Triclinic Cd3HgMg2O6 from first principles

This crystal was built from Hg2ZnO3 (Cmc21) by replacing Zn by Mg, then replacing 75% of the Hg by Cd in an ordered pattern.

Method
The geometry is from r2SCAN (VASP, 520 eV cutoff). Single-point runs followed with the hybrid HSE06 (VASP). Values from PBEsol (VASP) follow a separate relaxation.

Computing times, on virtual CPUs of a shared Intel Xeon server
Method | k-points | One run
r2SCAN (VASP) | 5×5×5 | not given
r2SCAN (GPAW) | 5×5×5 | 11 min on 8 CPUs
PBEsol (VASP) | 5×5×5 | not given
MS0 (VASP) | 5×5×5 | not given
revTPSS (VASP) | 5×5×5 | not given
HSE12 (VASP) | 3×3×3 | not given
HSE06 (VASP) | 3×3×3 | not given
One run is the wall time to compute the 12-atom cell from scratch, at fixed geometry with those k-points, plus any analysis of its bands, orbitals and charges, which differs between methods.

Spin-orbit coupling is left out of the properties listed below, though the crystal holds Hg.

Structure
data_Cd3HgMg2O6
_symmetry_space_group_name_H-M 'P1'
_symmetry_Int_Tables_number 1
_cell_length_a 5.507
_cell_length_b 6.116
_cell_length_c 6.119
_cell_angle_alpha 60.1
_cell_angle_beta 89.98
_cell_angle_gamma 89.98
loop_
_atom_site_label
_atom_site_fract_x
_atom_site_fract_y
_atom_site_fract_z
O1 0.135 0.6243 0.0107
O2 0.6317 0.3652 0.9997
O3 0.5892 0.6681 0.3055
O4 0.0922 0.342 0.693
O5 0.5785 0.9743 0.6935
O6 0.0922 0.0262 0.2969
Mg1 0.4903 0.6598 0.0009
Mg2 0.9868 0.3393 0
Cd1 0.9946 0.6649 0.3249
Cd2 0.4991 0.3369 0.6741
Hg1 0.0039 0.988 0.677
Cd3 0.499 0.0109 0.3237

Properties
Band gap (eV): r2SCAN gives 0.86, HSE06 gives 1.83, PBEsol gives 0.44
Formation energy (eV/atom): r2SCAN gives −1.610, PBEsol gives −1.457
Volume per atom (Å³): r2SCAN gives 14.89, PBEsol gives 14.82
Harmonic-mean electron mass (m_e): r2SCAN gives 0.200, PBEsol gives 0.135

In r2SCAN the gap is direct; the valence edge is mainly O p; the conduction edge is mainly Cd s, O p and O s. Local-orbital PBEsol+D3(BJ) in the program SIESTA has no result, as its relaxation didn't settle in 14 steps.

Stability
At 0 K, the machine-learned potential MACE-MPA-0 finds no imaginary vibration at the zone centre.